Relaxed structures: Mn3Al9Si

In Mn3Al9Si, one Al atom in 18 (13-fold site) was replaced by Zn or Ga. All runs used one cell of 26 atoms, in which the atoms and the lattice relaxed.

Mn3Al9Si (P63/mmc), spin-polarized, relaxed in r2SCAN (our DFT code):
{"group": "P6_3/mmc", "cell": {"a": 7.459, "c": 7.694}, "sites": [["Al", "6h", 0.0844, 0.5422, 0.25], ["Al", "12k", 0.2023, 0.4047, 0.5615], ["Mn", "6h", 0.1164, 0.2329, 0.25], ["Si", "2a", 0, 0, 0]]}

Mn3Al9Si (P63/mmc), spin-polarized, relaxed in PBEsol (our DFT code) (doubtful):
{"group": "P6_3/mmc", "cell": {"a": 7.433, "c": 7.585}, "sites": [["Al", "6h", 0.0858, 0.5429, 0.25], ["Al", "12k", 0.1997, 0.3995, 0.5643], ["Mn", "6h", 0.1186, 0.2371, 0.25], ["Si", "2a", 0, 0, 0]]}

Mn3Al9Si (P63/mmc), spin-polarized, relaxed in SOGGA11 (VASP) (doubtful):
{"group": "P6_3/mmc", "cell": {"a": 7.572, "c": 7.792}, "sites": [["Al", "6h", 0.0823, 0.5412, 0.25], ["Al", "12k", 0.199, 0.398, 0.5642], ["Mn", "6h", 0.1207, 0.2414, 0.25], ["Si", "2a", 0, 0, 0]]}

Mn3Al9Si (P63/mmc), spin-polarized, relaxed in r2SCAN+rVV10 (our DFT code):
{"group": "P6_3/mmc", "cell": {"a": 7.452, "c": 7.679}, "sites": [["Al", "6h", 0.0843, 0.5421, 0.25], ["Al", "12k", 0.2026, 0.4051, 0.5615], ["Mn", "6h", 0.1164, 0.2328, 0.25], ["Si", "2a", 0, 0, 0]]}

Zn substituting for Al (13-fold site) in Mn3Al9Si (P63/mmc), 1 in 18, spin-polarized, relaxed in r2SCAN (our DFT code):
26
Lattice="7.4473 0 0 -3.7236 6.4578 -0.0063 0 -0.0073 7.714" pbc="T T T"
Al 2.262 1.304 0.473
Al 5.186 1.304 0.473
Al 3.724 3.839 0.466
Mn 0 1.484 1.903
Al -1.376 3.501 1.937
Al 1.376 3.501 1.937
Mn -2.424 5.701 1.924
Mn 2.424 5.701 1.924
Al 0 5.911 1.933
Al 2.242 1.319 3.392
Al 5.206 1.319 3.392
Al 3.724 3.841 3.374
Si 0 0.014 3.859
Zn 0 2.685 4.343
Al -1.457 5.149 4.322
Al 1.457 5.149 4.322
Al 3.724 0.548 5.78
Mn 1.304 0.721 5.789
Mn 6.143 0.721 5.789
Al 2.33 2.938 5.774
Al 5.117 2.938 5.774
Mn 3.724 4.944 5.779
Al 0 2.599 7.214
Al -1.457 5.138 7.238
Al 1.457 5.138 7.238
Si 3.724 6.445 7.706

Zn substituting for Al (13-fold site) in Mn3Al9Si (P63/mmc), 1 in 18, spin-polarized, relaxed in PBEsol (our DFT code) (doubtful):
26
Lattice="7.4086 0 0 -3.7043 6.4194 -0.0068 0 -0.008 7.6031" pbc="T T T"
Al 2.224 1.284 0.488
Al 5.184 1.284 0.488
Al 3.704 3.843 0.487
Mn 0 1.489 1.869
Al -1.364 3.482 1.907
Al 1.364 3.482 1.907
Mn -2.399 5.662 1.9
Mn 2.399 5.662 1.9
Al 0 5.88 1.904
Al 2.197 1.301 3.32
Al 5.212 1.301 3.32
Al 3.704 3.853 3.303
Si 0 0.017 3.831
Zn 0 2.633 4.3
Al -1.483 5.134 4.279
Al 1.483 5.134 4.279
Al 3.704 0.539 5.704
Mn 1.336 0.735 5.707
Mn 6.073 0.735 5.707
Al 2.316 2.918 5.686
Al 5.092 2.918 5.686
Mn 3.704 4.866 5.69
Al 0 2.543 7.086
Al -1.487 5.122 7.117
Al 1.487 5.122 7.117
Si 3.704 6.402 7.572

Zn substituting for Al (13-fold site) in Mn3Al9Si (P63/mmc), 1 in 18, spin-polarized, relaxed in SOGGA11 (VASP) (doubtful):
26
Lattice="7.5515 0 0 -3.7757 6.5424 -0.0078 0 -0.0091 7.8162" pbc="T T T"
Al 2.234 1.286 0.501
Al 5.318 1.286 0.501
Al 3.776 3.961 0.505
Mn 0 1.573 1.899
Al -1.404 3.54 1.962
Al 1.404 3.54 1.962
Mn -2.398 5.742 1.951
Mn 2.398 5.742 1.951
Al 0 6.016 1.963
Al 2.195 1.307 3.412
Al 5.356 1.307 3.412
Al 3.776 3.964 3.397
Si 0 0.014 3.929
Zn 0 2.712 4.441
Al -1.541 5.246 4.406
Al 1.541 5.246 4.406
Al 2.355 2.973 5.844
Al 5.197 2.973 5.844
Al 3.776 0.522 5.863
Mn 1.395 0.759 5.869
Mn 6.156 0.759 5.869
Mn 3.776 4.914 5.854
Al 0 2.557 7.275
Al -1.543 5.233 7.306
Al 1.543 5.233 7.306
Si 3.776 6.524 7.79

Zn substituting for Al (13-fold site) in Mn3Al9Si (P63/mmc), 1 in 18, spin-polarized, relaxed in r2SCAN+rVV10 (our DFT code):
26
Lattice="7.4364 0 0 -3.7182 6.447 -0.0058 0 -0.0068 7.6991" pbc="T T T"
Al 2.259 1.304 0.472
Al 5.178 1.304 0.472
Al 3.718 3.83 0.467
Mn 0 1.481 1.9
Al -1.374 3.495 1.934
Al 1.374 3.495 1.934
Mn -2.421 5.692 1.921
Mn 2.421 5.692 1.921
Al 0 5.901 1.93
Al 2.239 1.318 3.385
Al 5.197 1.318 3.385
Al 3.718 3.833 3.368
Si 0 0.014 3.851
Zn 0 2.68 4.335
Al -1.453 5.138 4.315
Al 1.453 5.138 4.315
Al 3.718 0.549 5.768
Mn 1.301 0.72 5.777
Mn 6.135 0.72 5.777
Al 2.327 2.933 5.762
Al 5.11 2.933 5.762
Mn 3.718 4.937 5.769
Al 0 2.598 7.199
Al -1.454 5.129 7.224
Al 1.454 5.129 7.224
Si 3.718 6.436 7.692

Ga substituting for Al (13-fold site) in Mn3Al9Si (P63/mmc), 1 in 18, spin-polarized, relaxed in r2SCAN (our DFT code):
26
Lattice="7.4617 0 0 -3.7308 6.4577 -0.0062 0 -0.0073 7.6996" pbc="T T T"
Si 3.731 6.456 -0.002
Al 2.264 1.302 0.473
Al 5.198 1.302 0.473
Al 3.731 3.841 0.465
Mn 0 1.5 1.924
Al -1.398 3.498 1.908
Al 1.398 3.498 1.908
Mn -2.427 5.702 1.921
Mn 2.427 5.702 1.921
Al 0 5.91 1.923
Al 2.26 1.309 3.375
Al 5.202 1.309 3.375
Al 3.731 3.831 3.37
Si 3.731 6.446 3.84
Ga 0 2.666 4.326
Al -1.473 5.152 4.317
Al 1.473 5.152 4.317
Al 3.731 0.535 5.766
Mn 1.301 0.739 5.777
Mn 6.161 0.739 5.777
Al 2.334 2.947 5.78
Al 5.128 2.947 5.78
Mn 3.731 4.944 5.767
Al 0 2.606 7.234
Al -1.465 5.142 7.222
Al 1.465 5.142 7.222

Ga substituting for Al (13-fold site) in Mn3Al9Si (P63/mmc), 1 in 18, spin-polarized, relaxed in PBEsol (our DFT code) (doubtful):
26
Lattice="7.4245 0 0 -3.7123 6.4433 0.0031 0 0.0037 7.5891" pbc="T T T"
Al 2.231 1.282 0.486
Al 5.194 1.282 0.486
Al 3.712 3.866 0.489
Mn 0 1.515 1.899
Al -1.38 3.493 1.883
Al 1.38 3.493 1.883
Mn -2.391 5.673 1.906
Mn 2.391 5.673 1.906
Al 0 5.886 1.903
Al 2.227 1.292 3.305
Al 5.197 1.292 3.305
Al 3.712 3.862 3.314
Si 3.712 6.436 3.797
Ga 0 2.625 4.287
Al -1.486 5.166 4.285
Al 1.486 5.166 4.285
Al 3.712 0.554 5.686
Mn 1.31 0.776 5.69
Mn 6.115 0.776 5.69
Al 2.332 2.95 5.707
Al 5.093 2.95 5.707
Mn 3.712 4.912 5.687
Al 0 2.582 7.112
Al -1.484 5.158 7.104
Al 1.484 5.158 7.104
Si 3.712 6.441 7.59

Ga substituting for Al (13-fold site) in Mn3Al9Si (P63/mmc), 1 in 18, spin-polarized, relaxed in SOGGA11 (VASP) (doubtful):
26
Lattice="7.5718 0 0 -3.7859 6.5626 0.0033 0 0.004 7.7971" pbc="T T T"
Al 2.261 1.299 0.501
Al 5.31 1.299 0.501
Al 3.786 3.951 0.503
Mn 0 1.573 1.945
Al -1.427 3.549 1.935
Al 1.427 3.549 1.935
Mn -2.415 5.769 1.956
Mn 2.415 5.769 1.956
Al 0 6.019 1.966
Al 2.259 1.312 3.397
Al 5.313 1.312 3.397
Al 3.786 3.948 3.401
Si 3.786 6.557 3.902
Ga 0 2.69 4.406
Al -1.531 5.269 4.402
Al 1.531 5.269 4.402
Al 3.786 0.534 5.832
Mn 1.364 0.793 5.85
Mn 6.208 0.793 5.85
Mn 3.786 4.971 5.843
Al 2.363 3.008 5.865
Al 5.209 3.008 5.865
Al 0 2.619 7.305
Al -1.526 5.257 7.298
Al 1.526 5.257 7.298
Si 3.786 6.56 7.797

Ga substituting for Al (13-fold site) in Mn3Al9Si (P63/mmc), 1 in 18, spin-polarized, relaxed in r2SCAN+rVV10 (our DFT code):
26
Lattice="7.4513 0 0 -3.7256 6.4474 -0.0054 0 -0.0064 7.6877" pbc="T T T"
Si 0 -0.001 0.003
Al 2.263 1.301 0.471
Al 5.188 1.301 0.471
Al 3.726 3.833 0.465
Mn 0 1.496 1.921
Al -1.397 3.492 1.906
Al 1.397 3.492 1.906
Mn -2.425 5.694 1.919
Mn 2.425 5.694 1.919
Al 0 5.9 1.921
Al 2.258 1.309 3.369
Al 5.193 1.309 3.369
Al 3.726 3.824 3.367
Si 3.726 6.437 3.837
Ga 0 2.662 4.319
Al -1.469 5.143 4.311
Al 1.469 5.143 4.311
Al 3.726 0.536 5.756
Mn 1.298 0.738 5.768
Mn 6.153 0.738 5.768
Al 2.33 2.943 5.771
Al 5.121 2.943 5.771
Mn 3.726 4.938 5.759
Al 0 2.604 7.223
Al -1.462 5.134 7.211
Al 1.462 5.134 7.211
